Relaxed structures: Ba2GeAs2

In Ba2GeAs2, a fraction x of the Ba atoms was replaced by Sr. Every composition used one cell of 20 atoms with 8 of these sites, and the atoms and the lattice relaxed.

Ba2GeAs2 (P21/c), relaxed in r2SCAN (VASP):
{"group": "P2_1/c", "cell": {"a": 8.799, "b": 9.761, "c": 7.71, "beta": 106.12}, "sites": [["As", "4e", 0.2369, 0.5997, 0.6625], ["As", "4e", 0.2439, 0.0989, 0.6685], ["Ba", "4e", 0.0036, 0.1403, 0.2578], ["Ba", "4e", 0.4818, 0.6631, 0.1027], ["Ge", "4e", 0.3609, 0.0318, 0.9756]]}

Ba2GeAs2 (P21/c), relaxed in PBEsol (VASP):
{"group": "P2_1/c", "cell": {"a": 8.666, "b": 9.582, "c": 7.609, "beta": 106.03}, "sites": [["As", "4e", 0.2353, 0.6011, 0.6663], ["As", "4e", 0.2433, 0.101, 0.663], ["Ba", "4e", 0.002, 0.141, 0.2559], ["Ba", "4e", 0.481, 0.6617, 0.1025], ["Ge", "4e", 0.3592, 0.0361, 0.977]]}

Ba2GeAs2 (P21/c), relaxed in PBEsol+D3(BJ) (GPAW):
{"group": "P2_1/c", "cell": {"a": 8.548, "b": 9.454, "c": 7.514, "beta": 105.84}, "sites": [["As", "4e", 0.2339, 0.6022, 0.6688], ["As", "4e", 0.2428, 0.1029, 0.6607], ["Ba", "4e", 0.0015, 0.1426, 0.2552], ["Ba", "4e", 0.4804, 0.6606, 0.1016], ["Ge", "4e", 0.358, 0.0371, 0.9774]]}

Ba7SrGe4As8 (P1), relaxed in PBEsol (VASP):
20
Lattice="8.6063 -0.0012 0.0047 -0.0013 9.543 -0.0167 -2.0872 -0.0124 7.2877" pbc="T T T"
Ge 5.463 9.205 0.147
Ba 3.9 6.322 0.748
As 1.705 3.725 1.209
As 1.643 8.621 1.202
Ba 8.078 6.106 1.769
Sr 8.073 1.286 1.85
As 5.906 3.777 2.404
As 5.839 8.608 2.437
Ba 3.638 1.53 2.904
Ge 2.083 4.403 3.483
Ge 4.432 5.076 3.803
Ba 2.896 7.995 4.381
As 0.732 0.98 4.792
As 0.629 5.741 4.856
Ba 7.039 8.206 5.402
Ba -1.552 3.397 5.499
As 4.875 0.988 6.131
As 4.77 5.739 6.089
Ba 2.605 3.227 6.553
Ge 1.033 0.364 7.103

Ba7SrGe4As8 (P1), relaxed in PBEsol+D3(BJ) (GPAW):
20
Lattice="8.4809 0.0001 0.0151 0.0001 9.4121 -0.0225 -2.0479 -0.0171 7.1987" pbc="T T T"
Ge 5.392 9.071 0.142
Ba 3.836 6.228 0.736
As 1.68 3.647 1.178
As 1.599 8.503 1.202
Sr 7.95 1.29 1.839
Ba 7.968 6.038 1.759
As 5.85 3.705 2.363
As 5.762 8.473 2.424
Ba 3.599 1.495 2.882
Ge 2.048 4.324 3.445
Ge 4.387 5.008 3.756
Ba 2.86 7.892 4.319
As 0.723 0.977 4.712
As 0.613 5.67 4.812
Ba 6.943 8.076 5.346
Ba -1.521 3.336 5.425
As 4.709 5.673 6.035
As 4.827 0.984 6.051
Ba 2.576 3.191 6.482
Ge 1.011 0.371 7.021

BaSrGeAs2 (P21), relaxed in PBEsol (VASP):
{"group": "P2_1", "cell": {"a": 7.473, "b": 9.382, "c": 8.514, "beta": 105.77}, "sites": [["As", "2a", 0.0725, 0.5973, 0.7677], ["As", "2a", 0.0845, 0.1075, 0.7637], ["As", "2a", 0.4053, 0.8955, 0.2503], ["As", "2a", 0.4129, 0.3897, 0.2318], ["Ba", "2a", 0.1473, 0.8394, 0.5241], ["Ba", "2a", 0.4959, 0.1396, 0.9957], ["Ge", "2a", 0.2333, 0.5408, 0.3586], ["Ge", "2a", 0.2739, 0.4621, 0.6426], ["Sr", "2a", 0.0031, 0.8626, 0.9977], ["Sr", "2a", 0.3546, 0.1655, 0.4772]]}

BaSrGeAs2 (P21), relaxed in PBEsol+D3(BJ) (GPAW):
{"group": "P2_1", "cell": {"a": 7.37, "b": 9.235, "c": 8.387, "beta": 105.61}, "sites": [["As", "2a", 0.0686, 0.5978, 0.7694], ["As", "2a", 0.0869, 0.1107, 0.7641], ["As", "2a", 0.402, 0.8944, 0.2496], ["As", "2a", 0.4138, 0.3879, 0.2311], ["Ba", "2a", 0.1485, 0.8408, 0.5265], ["Ba", "2a", 0.4978, 0.1405, 0.9958], ["Ge", "2a", 0.234, 0.5429, 0.3582], ["Ge", "2a", 0.2732, 0.4602, 0.6444], ["Sr", "2a", 0.0035, 0.8609, 0.9963], ["Sr", "2a", 0.3532, 0.1638, 0.478]]}

BaSr3Ge2As4 (P21), relaxed in PBEsol (VASP):
{"group": "P2_1", "cell": {"a": 7.413, "b": 9.288, "c": 8.383, "beta": 105.68}, "sites": [["As", "2a", 0.0834, 0.6083, 0.7745], ["As", "2a", 0.0905, 0.1104, 0.7581], ["As", "2a", 0.4098, 0.8874, 0.2371], ["As", "2a", 0.4214, 0.3978, 0.2262], ["Ba", "2a", 0.3502, 0.1587, 0.4755], ["Ge", "2a", 0.2287, 0.5393, 0.3567], ["Ge", "2a", 0.2692, 0.4593, 0.6455], ["Sr", "2a", 0.0037, 0.8666, 0.0011], ["Sr", "2a", 0.1453, 0.8347, 0.5251], ["Sr", "2a", 0.4954, 0.1374, 0.0015]]}

BaSr3Ge2As4 (P21), relaxed in PBEsol+D3(BJ) (GPAW):
{"group": "P2_1", "cell": {"a": 7.31, "b": 9.137, "c": 8.244, "beta": 105.57}, "sites": [["As", "2a", 0.0827, 0.6098, 0.7772], ["As", "2a", 0.0933, 0.1126, 0.7594], ["As", "2a", 0.4066, 0.8845, 0.2359], ["As", "2a", 0.424, 0.3969, 0.2246], ["Ba", "2a", 0.3487, 0.1571, 0.474], ["Ge", "2a", 0.2293, 0.5416, 0.3555], ["Ge", "2a", 0.2687, 0.4575, 0.6468], ["Sr", "2a", 0.0028, 0.865, 0.0005], ["Sr", "2a", 0.1467, 0.8366, 0.5264], ["Sr", "2a", 0.4948, 0.1384, 0.0022]]}

Sr2GeAs2 (P21/c), relaxed in PBEsol (VASP):
{"group": "P2_1/c", "cell": {"a": 8.349, "b": 9.156, "c": 7.321, "beta": 105.58}, "sites": [["As", "4e", 0.2299, 0.6062, 0.675], ["As", "4e", 0.2437, 0.1125, 0.6561], ["Ge", "4e", 0.3568, 0.0434, 0.9817], ["Sr", "4e", 0.0018, 0.6356, 0.2485], ["Sr", "4e", 0.4738, 0.663, 0.1039]]}

Sr2GeAs2 (P21/c), relaxed in PBEsol+D3(BJ) (GPAW):
{"group": "P2_1/c", "cell": {"a": 8.213, "b": 8.99, "c": 7.215, "beta": 105.49}, "sites": [["As", "4e", 0.229, 0.6072, 0.6776], ["As", "4e", 0.2432, 0.1152, 0.6527], ["Ge", "4e", 0.3558, 0.0464, 0.9827], ["Sr", "4e", 0.0029, 0.6366, 0.2496], ["Sr", "4e", 0.4727, 0.6611, 0.1028]]}
